Crystal record: PdZrMoSe6 (P3m1)

PdZrMoSe6 was modelled from PtZrMoSe6 (P3m1; itself made from PtSe2 by substitution) by replacing Pt by Pd.

The geometry is from r2SCAN+rVV10 (our DFT code, 500 eV cutoff) under symmetry constraints. Values from rVV10 (our DFT code) follow a separate relaxation.

Computing times, on virtual CPUs of a shared Intel Xeon server
Method | k-points | One run
r2SCAN+rVV10 (our DFT code) | 9×9×2 | 3.2 min on 2 CPUs
r2SCAN+rVV10 (VASP) | 9×9×2 | not given
rVV10 (our DFT code) | 9×9×2 | 2.9 min on 1 CPU
MGGAC (VASP) | 9×9×2 | not given
HISS (our DFT code) | 5×5×1 | 4.3 min on 1 CPU
HSE06 (our DFT code) | 9×9×2 | 2.9 min on 6 CPUs
PBEsol+DMFT (w2dynamics) | 10×10×2 | not given
One run is the wall time to compute the 9-atom cell from scratch, at fixed geometry with those k-points, plus any analysis of its bands, orbitals and charges, which differs between methods. DMFT's k-points and times are for primitive cells, which can have fewer atoms, and one run covers its bands and all the iterations of its loop.

A machine-learned potential finds that this structure, once disturbed, distorts and gains at least 58 meV per atom.

The crystal is trigonal (P3m1). Its primitive cell in POSCAR format:
PdZrMoSe6
1.0
3.623 0 0
-1.8115 3.1376 0
0 0 17.6997
Se Zr Mo Pd
6 1 1 1
Direct
0.6667 0.3333 0.2512
0.3333 0.6667 0.0949
0.6667 0.3333 0.5707
0.3333 0.6667 0.4043
0.6667 0.3333 0.9225
0.3333 0.6667 0.7565
0 0 0.6636
0 0 0.0088
0 0 0.3276

Zr has 6 Se at 2.66 Å; Mo has 6 Se at 2.59 Å; Pd has 6 Se at 2.49 Å.

Property | r2SCAN+rVV10 | rVV10
Formation energy (eV/atom) | −0.730 | −0.585
Volume per atom (Å³) | 22.36 | 23.02

It has no band gap in r2SCAN+rVV10. It has none in HSE06 either. Dynamical mean-field theory (PBEsol+DMFT in w2dynamics; U = 3.2 eV and J = 0.53 eV on Mo d; U = 5.1 eV and J = 0.7 eV on Pd d; a static U of 3 eV on Se p) describes the paramagnet at 600 K. Such results depend on U and J, and some true Mott insulators stay metals. The paramagnet is a Fermi liquid. It has a mass enhancement of 1.3 and no large unscreened d moment.